Relaxed structures: Ge2SiN4

In Ge2SiN4, one N atom in 16 (site 1 of 8) was replaced by C or O. All runs used one cell of 28 atoms, in which the atoms and the lattice relaxed.

C substituting for N (site 1 of 8) in Ge2SiN4 (Pm), 1 in 16, spin-polarized, relaxed in LDA (VASP):
28
Lattice="0 -5.9869 0 7.9575 0 0.002 3.9804 2.9934 6.8492" pbc="T T T"
N 2.493 -4.484 0.181
N 2.493 -1.503 0.181
Si 2.543 -2.993 1.14
Si 2.492 0 1.122
Ge 5.65 -2.993 1.611
Ge 5.673 0 1.598
N 6.558 -4.477 2.069
N 6.558 -1.51 2.069
N 9.136 -2.993 2.225
C 3.926 0 2.244
N 9.058 0 2.171
N 3.921 -2.993 2.251
Ge 8.233 -4.484 2.778
Ge 8.233 -1.503 2.778
Ge 3.757 -2.993 4.109
Ge 3.779 0 4.109
N 2.894 -1.495 4.629
N 7.897 -1.5 4.579
N 2.894 1.495 4.629
N 7.897 1.5 4.579
N 5.48 -2.993 4.819
N 5.489 0 4.849
Si 6.3 -1.493 5.273
Si 6.3 1.493 5.273
Ge 9.355 -1.498 5.669
Ge 9.355 1.498 5.669
N 9.428 -2.993 6.645
N 9.341 0 6.669

O substituting for N (site 1 of 8) in Ge2SiN4 (Pm), 1 in 16, spin-polarized, relaxed in LDA (VASP):
28
Lattice="0 -6.0099 0 7.8487 0 0.0744 3.9883 3.0049 6.9828" pbc="T T T"
N 2.466 -4.505 0.242
N 2.466 -1.505 0.242
Si 2.445 0 1.125
Si 2.515 -3.005 1.204
Ge 5.622 0 1.623
Ge 5.579 -3.005 1.653
O 3.839 0 2.043
N 6.428 -4.51 2.218
N 6.428 -1.5 2.218
N 3.88 -3.005 2.291
N 8.973 -3.005 2.327
N 8.98 0 2.327
Ge 8.13 -4.506 2.938
Ge 8.13 -1.504 2.938
Ge 3.764 -3.005 4.142
Ge 3.855 0 4.18
N 2.879 -1.495 4.606
N 2.879 1.495 4.606
N 7.831 -1.507 4.745
N 7.831 1.507 4.745
N 5.43 -3.005 5.007
N 5.466 0 5.156
Si 6.254 -1.502 5.476
Si 6.254 1.502 5.476
Ge 9.31 -1.501 5.814
Ge 9.31 1.501 5.814
N 9.412 -3.005 6.816
N 9.363 0 6.829
